Relaxed structures: Hg2Cd2S3Se

Biaxial strain was applied to Hg2Cd2S3Se in the (11-20) plane. Positive strain is tensile. Indices refer to the conventional cell of the ordered crystal (P3m1). The atoms and the rest of the lattice relaxed, so that the only stress is the imposed one.

Hg2Cd2S3Se (P3m1), relaxed in r2SCAN (VASP):
{"group": "P3m1", "cell": {"a": 4.225, "c": 13.792}, "sites": [["Cd", "1a", 0, 0, 0.0096], ["Cd", "1c", "2/3", "1/3", 0.2522], ["Hg", "1a", 0, 0, 0.4965], ["Hg", "1b", "1/3", "2/3", 0.7424], ["S", "1a", 0, 0, 0.3093], ["S", "1b", "1/3", "2/3", 0.5567], ["S", "1c", "2/3", "1/3", 0.0667], ["Se", "1a", 0, 0, 0.8165]]}

Hg2Cd2S3Se (P3m1), -0.5% biaxial strain in the (11-20) plane, relaxed in r2SCAN (VASP):
{"group": "Cm", "cell": {"a": 7.282, "b": 4.25, "c": 13.724, "beta": 90.0}, "sites": [["Cd", "2a", 0.165, 0.5, 0.2525], ["Cd", "2a", 0.4984, 0.5, 0.01], ["Hg", "2a", 0.001, 0, 0.4968], ["Hg", "2a", 0.3357, 0, 0.7428], ["S", "2a", 0.1635, 0.5, 0.0664], ["S", "2a", 0.3362, 0, 0.5563], ["S", "2a", 0.4999, 0.5, 0.3089], ["Se", "2a", 0.0003, 0, 0.8163]]}

Hg2Cd2S3Se (P3m1), -0.5% biaxial strain in the (11-20) plane, relaxed in PBEsol (VASP):
{"group": "Cm", "cell": {"a": 7.22, "b": 4.215, "c": 13.621, "beta": 90.0}, "sites": [["Cd", "2a", 0.1655, 0.5, 0.2524], ["Cd", "2a", 0.4986, 0.5, 0.0102], ["Hg", "2a", 0.0006, 0, 0.4967], ["Hg", "2a", 0.3353, 0, 0.7424], ["S", "2a", 0.0005, 0, 0.3091], ["S", "2a", 0.1637, 0.5, 0.0664], ["S", "2a", 0.3359, 0, 0.5564], ["Se", "2a", 0.4998, 0.5, 0.8164]]}

Hg2Cd2S3Se (P3m1), -0.5% biaxial strain in the (11-20) plane, relaxed in LDA (CP2K):
{"group": "Cm", "cell": {"a": 7.161, "b": 4.181, "c": 13.52, "beta": 90.0}, "sites": [["Cd", "2a", 0.1651, 0.5, 0.2527], ["Cd", "2a", 0.4983, 0.5, 0.0089], ["Hg", "2a", 0.001, 0, 0.4972], ["Hg", "2a", 0.3357, 0, 0.7422], ["S", "2a", 0.0002, 0, 0.3102], ["S", "2a", 0.1634, 0.5, 0.0664], ["S", "2a", 0.3363, 0, 0.5565], ["Se", "2a", 0.0001, 0, 0.8158]]}

Hg2Cd2S3Se (P3m1), -1% biaxial strain in the (11-20) plane, relaxed in r2SCAN (VASP):
{"group": "Cm", "cell": {"a": 7.245, "b": 4.275, "c": 13.655, "beta": 90.0}, "sites": [["Cd", "2a", 0.1631, 0.5, 0.2528], ["Cd", "2a", 0.4963, 0.5, 0.0104], ["Hg", "2a", 0.0025, 0, 0.4972], ["Hg", "2a", 0.3384, 0, 0.7432], ["S", "2a", 0.1597, 0.5, 0.066], ["S", "2a", 0.3395, 0, 0.5559], ["S", "2a", 0.4998, 0.5, 0.3085], ["Se", "2a", 0.0007, 0, 0.816]]}

Hg2Cd2S3Se (P3m1), -1% biaxial strain in the (11-20) plane, relaxed in PBEsol (VASP):
{"group": "Cm", "cell": {"a": 7.184, "b": 4.239, "c": 13.552, "beta": 90.0}, "sites": [["Cd", "2a", 0.1639, 0.5, 0.2527], ["Cd", "2a", 0.4967, 0.5, 0.0106], ["Hg", "2a", 0.002, 0, 0.497], ["Hg", "2a", 0.3376, 0, 0.7428], ["S", "2a", 0.0004, 0, 0.3087], ["S", "2a", 0.1602, 0.5, 0.066], ["S", "2a", 0.3392, 0, 0.556], ["Se", "2a", 0, 0, 0.8162]]}

Hg2Cd2S3Se (P3m1), -1% biaxial strain in the (11-20) plane, relaxed in LDA (CP2K):
{"group": "Cm", "cell": {"a": 7.125, "b": 4.206, "c": 13.452, "beta": 90.0}, "sites": [["Cd", "2a", 0.1635, 0.5, 0.253], ["Cd", "2a", 0.4964, 0.5, 0.0093], ["Hg", "2a", 0.0024, 0, 0.4975], ["Hg", "2a", 0.338, 0, 0.7426], ["S", "2a", 0.0001, 0, 0.3098], ["S", "2a", 0.1598, 0.5, 0.0661], ["S", "2a", 0.3395, 0, 0.5562], ["Se", "2a", 0.0004, 0, 0.8156]]}

Hg2Cd2S3Se (P3m1), -1.5% biaxial strain in the (11-20) plane, relaxed in r2SCAN (VASP):
{"group": "Cm", "cell": {"a": 7.209, "b": 4.301, "c": 13.586, "beta": 90.0}, "sites": [["Cd", "2a", 0.1611, 0.5, 0.2531], ["Cd", "2a", 0.494, 0.5, 0.0108], ["Hg", "2a", 0.0042, 0, 0.4975], ["Hg", "2a", 0.3412, 0, 0.7435], ["S", "2a", 0.1557, 0.5, 0.0657], ["S", "2a", 0.3431, 0, 0.5555], ["S", "2a", 0.4994, 0.5, 0.3081], ["Se", "2a", 0.0012, 0, 0.8158]]}

Hg2Cd2S3Se (P3m1), -1.5% biaxial strain in the (11-20) plane, relaxed in PBEsol (VASP):
{"group": "Cm", "cell": {"a": 7.147, "b": 4.265, "c": 13.484, "beta": 90.0}, "sites": [["Cd", "2a", 0.1621, 0.5, 0.253], ["Cd", "2a", 0.4944, 0.5, 0.0111], ["Hg", "2a", 0.0038, 0, 0.4973], ["Hg", "2a", 0.3401, 0, 0.7431], ["S", "2a", 0.0004, 0, 0.3082], ["S", "2a", 0.1561, 0.5, 0.0657], ["S", "2a", 0.3428, 0, 0.5556], ["Se", "2a", 0.0003, 0, 0.816]]}

Hg2Cd2S3Se (P3m1), -1.5% biaxial strain in the (11-20) plane, relaxed in LDA (CP2K):
{"group": "Cm", "cell": {"a": 7.089, "b": 4.231, "c": 13.384, "beta": 90.0}, "sites": [["Cd", "2a", 0.1618, 0.5, 0.2533], ["Cd", "2a", 0.4942, 0.5, 0.0097], ["Hg", "2a", 0.0039, 0, 0.4978], ["Hg", "2a", 0.3405, 0, 0.743], ["S", "2a", 0.0001, 0, 0.3093], ["S", "2a", 0.1559, 0.5, 0.0657], ["S", "2a", 0.343, 0, 0.5558], ["Se", "2a", 0.0006, 0, 0.8154]]}

Hg2Cd2S3Se (P3m1), -1.5% biaxial strain in the (11-20) plane, other dimensions held, relaxed in r2SCAN (VASP):
{"group": "Cm", "cell": {"a": 7.209, "b": 4.225, "c": 13.586, "beta": 90.0}, "sites": [["Cd", "2a", 0.1642, 0.5, 0.2527], ["Cd", "2a", 0.4969, 0.5, 0.0103], ["Hg", "2a", 0.0016, 0, 0.4969], ["Hg", "2a", 0.3374, 0, 0.7427], ["S", "2a", 0.1613, 0.5, 0.0662], ["S", "2a", 0.3376, 0, 0.5559], ["S", "2a", 0.4999, 0.5, 0.3087], ["Se", "2a", 0.0009, 0, 0.8165]]}

Hg2Cd2S3Se (P3m1), -1.5% biaxial strain in the (11-20) plane, other dimensions held, relaxed in PBEsol (VASP):
{"group": "Cm", "cell": {"a": 7.147, "b": 4.189, "c": 13.484, "beta": 90.0}, "sites": [["Cd", "2a", 0.1648, 0.5, 0.2526], ["Cd", "2a", 0.4977, 0.5, 0.0106], ["Hg", "2a", 0.0012, 0, 0.4968], ["Hg", "2a", 0.3364, 0, 0.7423], ["S", "2a", 0.0005, 0, 0.3088], ["S", "2a", 0.162, 0.5, 0.0662], ["S", "2a", 0.3374, 0, 0.556], ["Se", "2a", 0.0001, 0, 0.8167]]}

Hg2Cd2S3Se (P3m1), -1.5% biaxial strain in the (11-20) plane, other dimensions held, relaxed in LDA (CP2K):
{"group": "Cm", "cell": {"a": 7.089, "b": 4.155, "c": 13.384, "beta": 90.0}, "sites": [["Cd", "2a", 0.1646, 0.5, 0.2529], ["Cd", "2a", 0.4974, 0.5, 0.0093], ["Hg", "2a", 0.0013, 0, 0.4972], ["Hg", "2a", 0.3368, 0, 0.7421], ["S", "2a", 0.0003, 0, 0.3099], ["S", "2a", 0.1618, 0.5, 0.0663], ["S", "2a", 0.3374, 0, 0.5562], ["Se", "2a", 0.0004, 0, 0.8161]]}
